Relaxed structures: YScZnIn

The Sc and Y atoms of YScZnIn were arranged in different patterns on the sites that they share. All patterns used one cell of 16 atoms with 8 of these sites, and the atoms and the lattice relaxed.

YScZnIn (F-43m), relaxed in PBEsol:
{"group": "F-43m", "cell": {"a": 7.048}, "sites": [["In", "4c", 0.25, 0.25, 0.25], ["Sc", "4b", 0, 0, 0.5], ["Y", "4a", 0, 0, 0], ["Zn", "4d", 0.25, 0.25, 0.75]]}

YScZnIn (P42/mmc), relaxed in r2SCAN:
{"group": "P4_2/mmc", "cell": {"a": 5.028, "c": 7.18}, "sites": [["In", "2c", 0, 0.5, 0], ["Sc", "2e", 0, 0, 0.25], ["Y", "2f", 0.5, 0.5, 0.25], ["Zn", "2d", 0, 0.5, 0.5]]}

YScZnIn (P42/mmc), relaxed in PBEsol:
{"group": "P4_2/mmc", "cell": {"a": 4.972, "c": 7.107}, "sites": [["In", "2c", 0, 0.5, 0], ["Sc", "2e", 0, 0, 0.25], ["Y", "2f", 0.5, 0.5, 0.25], ["Zn", "2d", 0, 0.5, 0.5]]}

YScZnIn (P-43m), relaxed in PBEsol:
{"group": "P-43m", "cell": {"a": 7.04}, "sites": [["In", "4e", 0.2611, 0.2611, 0.7389], ["Sc", "1b", 0.5, 0.5, 0.5], ["Sc", "3c", 0, 0.5, 0.5], ["Y", "1a", 0, 0, 0], ["Y", "3d", 0, 0, 0.5], ["Zn", "4e", 0.2628, 0.2628, 0.2628]]}

YScZnIn (P4/nmm), relaxed in r2SCAN:
{"group": "P4/nmm", "origin": 2, "cell": {"a": 5.04, "c": 7.088}, "sites": [["In", "2c", 0.25, 0.25, 0.2726], ["Sc", "2b", 0.25, 0.75, 0.5], ["Y", "2a", 0.25, 0.75, 0], ["Zn", "2c", 0.25, 0.25, 0.7245]]}

YScZnIn (P4/nmm), relaxed in PBEsol:
{"group": "P4/nmm", "origin": 2, "cell": {"a": 4.986, "c": 7.012}, "sites": [["In", "2c", 0.25, 0.25, 0.2721], ["Sc", "2b", 0.25, 0.75, 0.5], ["Y", "2a", 0.25, 0.75, 0], ["Zn", "2c", 0.25, 0.25, 0.7248]]}
